Computed properties of MnPb3S2Te2 (R-3m)

This crystal was modelled from SnGe3S2Te2 (R-3m; itself made from GeTe by substitution) by replacing Sn by Mn, then replacing Ge by Pb.

Structure relaxed by r2SCAN in the program VASP. Also run on that structure: the hybrid HSE06 (VASP). Relaxed separately: PBEsol (VASP).

Computing times, on virtual CPUs of a shared Intel Xeon server
Method | k-points | One run
r2SCAN (VASP) | 10×10×10 | not given
PBEsol (VASP) | 10×10×10 | not given
revTPSS (VASP) | 10×10×10 | not given
Hartree-Fock (VASP) | 4×4×4 | not given
HSE06 (VASP) | 4×4×4 | not given
PBEsol+DMFT (w2dynamics) | 10×10×10 | 13 min on 8 CPUs
One run is the wall time to compute the 8-atom cell from scratch, at fixed geometry with those k-points, plus any analysis of its bands, orbitals and charges, which differs between methods. Semilocal runs correct the energies, forces and stresses of Hartree-Fock (VASP) and HSE06 (VASP) for a coarse k-mesh, and a single run's time leaves them out. DMFT's k-points and times are for primitive cells, which can have fewer atoms, and one run covers its bands and all the iterations of its loop.

A machine-learned potential finds that this structure, once disturbed, distorts and gains at least 37 meV per atom. Spin-orbit coupling is left out of the properties listed below, though the crystal holds Pb and Te. The formation energy's elemental references include antiferromagnetic fcc Mn and the S8 molecule. The HSE06 k-mesh is coarse, which can put its gap about 0.1 eV off. The spins were started parallel, and another order may lie lower.

data_MnPb3S2Te2
_symmetry_space_group_name_H-M 'R-3m'
_symmetry_Int_Tables_number 166
_cell_length_a 4.266
_cell_length_b 4.266
_cell_length_c 42.56
_cell_angle_alpha 90
_cell_angle_beta 90
_cell_angle_gamma 120
loop_
_atom_site_label
_atom_site_fract_x
_atom_site_fract_y
_atom_site_fract_z
S1 0 0 0.3633
Pb1 0 0 0.2628
Pb2 0 0 0.5
Mn1 0 0 0
Te1 0 0 0.1186

Band gap (eV): r2SCAN gives 0.55, HSE06 gives 0.67, PBEsol gives 0.04
Formation energy (eV/atom): r2SCAN gives −0.572, PBEsol gives −0.323
Spin moment per atom (μB): r2SCAN gives 0.62, HSE06 gives 0.62, PBEsol gives 0.62
Volume per atom (Å³): r2SCAN gives 27.95, PBEsol gives 26.68

In r2SCAN the valence edge is mainly Te p, Pb s and S p. Hartree-Fock typically makes a semiconductor's gap 5.9 eV too wide. Hartree-Fock in the program VASP disagrees on the band gap, giving 4.75 eV. r2SCAN-L in the program VASP has no result, as it failed a test of convergence. Dynamical mean-field theory (PBEsol+DMFT in w2dynamics; U = 6 eV and J = 0.76 eV on Mn d; a static U of 3 eV on S p and 2 eV on Te p) describes the paramagnet at 600 K. Such results depend on U and J, and a gap is typically 0.6 eV off. The paramagnet is an insulator, whose states are 5% Mn d just below the gap and 0% just above. It has a gap of about 0.6 eV and unscreened d moments of up to 4.8 μB.

At 0 K, the machine-learned potential PET-OMat-S finds it unstable, with imaginary vibration at the zone centre (down to 31i cm⁻¹).